Relaxed structures: BaNiSn2

Films of BaNiSn2 with (11-20) faces were cut to different thicknesses. Each has the bulk's composition, and bare surfaces. Indices refer to the conventional cell of the ordered crystal (R-3m). The in-plane lattice was held at the bulk's, and all atoms relaxed.

BaNiSn2 (R-3m), relaxed in PBEsol:
{"group": "R-3m", "cell": {"a": 4.345, "c": 19.23}, "sites": [["Ba", "3a", 0, 0, 0], ["Ni", "3b", 0, 0, 0.5], ["Sn", "6c", 0, 0, 0.211]]}

BaNiSn2 (R-3m), relaxed in r2SCAN+rVV10:
{"group": "R-3m", "cell": {"a": 4.368, "c": 19.384}, "sites": [["Ba", "3a", 0, 0, 0], ["Ni", "3b", 0, 0, 0.5], ["Sn", "6c", 0, 0, 0.2101]]}

The (11-20) surface of BaNiSn2 (R-3m), 4.3 Å film, relaxed in r2SCAN:
8
Lattice="6.9816 0.0099 0 -2.7704 7.081 0 0 0 15.1725" pbc="T T F"
Sn 1.906 1.987 6.411
Ba -1.385 3.54 6.379
Sn 2.305 5.104 6.411
Ni 3.491 0.005 6.748
Ni 2.106 3.545 8.424
Ba 0 0 8.794
Sn 3.69 1.564 8.762
Sn 0.521 5.527 8.762

The (11-20) surface of BaNiSn2 (R-3m), 4.3 Å film, relaxed in PBEsol:
8
Lattice="6.8839 -0.0007 0 -2.7422 7.0089 0 0 0 15.1725" pbc="T T F"
Sn 1.886 1.958 6.381
Ba -1.371 3.504 6.436
Sn 2.256 5.051 6.381
Ni 3.442 0 6.767
Ni 2.071 3.504 8.406
Ba 0 0 8.736
Sn 3.627 1.546 8.791
Sn 0.515 5.462 8.791

The (11-20) surface of BaNiSn2 (R-3m), 4.3 Å film, relaxed in r2SCAN+rVV10:
8
Lattice="6.9378 0.0065 0 -2.7564 7.0452 0 0 0 15.1725" pbc="T T F"
Sn 1.894 1.974 6.405
Ba -1.378 3.523 6.374
Sn 2.287 5.078 6.405
Ni 3.469 0.003 6.75
Ni 2.091 3.526 8.423
Ba 0 0 8.799
Sn 3.665 1.555 8.768
Sn 0.516 5.497 8.768

The (11-20) surface of BaNiSn2 (R-3m), 6.5 Å film, relaxed in r2SCAN:
12
Lattice="6.9816 0.0099 0 -2.7704 7.081 0 0 0 17.3449" pbc="T T F"
Ba -1.385 3.54 6.163
Sn 1.952 2.075 6.436
Sn 2.259 5.015 6.436
Ni 3.491 0.005 6.815
Ba 0 0 8.672
Sn 3.91 1.695 8.672
Ni 2.106 3.545 8.672
Sn 0.302 5.396 8.672
Ni 3.491 0.005 10.53
Sn 1.952 2.075 10.909
Sn 2.259 5.015 10.909
Ba -1.385 3.54 11.182

The (11-20) surface of BaNiSn2 (R-3m), 6.5 Å film, relaxed in PBEsol:
12
Lattice="6.8839 -0.0007 0 -2.7422 7.0089 0 0 0 17.3449" pbc="T T F"
Ba -1.371 3.504 6.198
Sn 1.911 2.041 6.447
Sn 2.231 4.967 6.447
Ni 3.442 0 6.826
Ba 0 0 8.672
Sn 3.881 1.686 8.672
Ni 2.071 3.504 8.672
Sn 0.26 5.323 8.672
Ni 3.442 0 10.519
Sn 1.911 2.041 10.898
Sn 2.231 4.967 10.898
Ba -1.371 3.504 11.147

The (11-20) surface of BaNiSn2 (R-3m), 6.5 Å film, relaxed in r2SCAN+rVV10:
12
Lattice="6.9378 0.0065 0 -2.7564 7.0452 0 0 0 17.3449" pbc="T T F"
Ba -1.378 3.523 6.161
Sn 1.934 2.061 6.441
Sn 2.247 4.991 6.441
Ni 3.469 0.003 6.818
Ba 0 0 8.672
Sn 3.893 1.688 8.672
Ni 2.091 3.526 8.672
Sn 0.289 5.364 8.672
Ni 3.469 0.003 10.527
Sn 1.934 2.061 10.904
Sn 2.247 4.991 10.904
Ba -1.378 3.523 11.184

The (11-20) surface of BaNiSn2 (R-3m), 8.7 Å film, relaxed in r2SCAN:
16
Lattice="6.9816 0.0099 0 -2.7704 7.081 0 0 0 19.5174" pbc="T T F"
Ba -1.385 3.54 6.242
Sn 2.002 2.075 6.402
Sn 2.209 5.016 6.402
Ni 3.491 0.005 6.727
Ba 0 0 8.469
Sn 3.861 1.57 8.719
Ni 2.106 3.545 8.699
Sn 0.351 5.521 8.719
Ni 3.491 0.005 10.819
Sn 1.736 1.98 10.799
Sn 2.475 5.111 10.799
Ba -1.385 3.54 11.048
Ni 2.106 3.545 12.79
Sn 3.595 1.476 13.115
Sn 0.617 5.615 13.115
Ba 0 0 13.275

The (11-20) surface of BaNiSn2 (R-3m), 8.7 Å film, relaxed in PBEsol:
16
Lattice="6.8839 -0.0007 0 -2.7422 7.0089 0 0 0 19.5174" pbc="T T F"
Ba -1.371 3.504 6.313
Sn 1.968 2.044 6.422
Sn 2.173 4.964 6.422
Ni 3.442 0 6.754
Ba 0 0 8.467
Sn 3.831 1.554 8.743
Ni 2.071 3.504 8.694
Sn 0.31 5.455 8.743
Ni 3.442 0 10.824
Sn 1.681 1.95 10.774
Sn 2.46 5.058 10.774
Ba -1.371 3.504 11.05
Ni 2.071 3.504 12.763
Sn 3.545 1.46 13.095
Sn 0.597 5.549 13.095
Ba 0 0 13.204

The (11-20) surface of BaNiSn2 (R-3m), 8.7 Å film, relaxed in r2SCAN+rVV10:
16
Lattice="6.9378 0.0065 0 -2.7564 7.0452 0 0 0 19.5174" pbc="T T F"
Ba -1.378 3.523 6.251
Sn 1.984 2.061 6.412
Sn 2.198 4.991 6.412
Ni 3.469 0.003 6.734
Ba 0 0 8.475
Sn 3.842 1.562 8.724
Ni 2.091 3.526 8.701
Sn 0.339 5.49 8.724
Ni 3.469 0.003 10.817
Sn 1.718 1.967 10.793
Sn 2.464 5.084 10.793
Ba -1.378 3.523 11.042
Ni 2.091 3.526 12.784
Sn 3.576 1.468 13.106
Sn 0.605 5.584 13.106
Ba 0 0 13.266
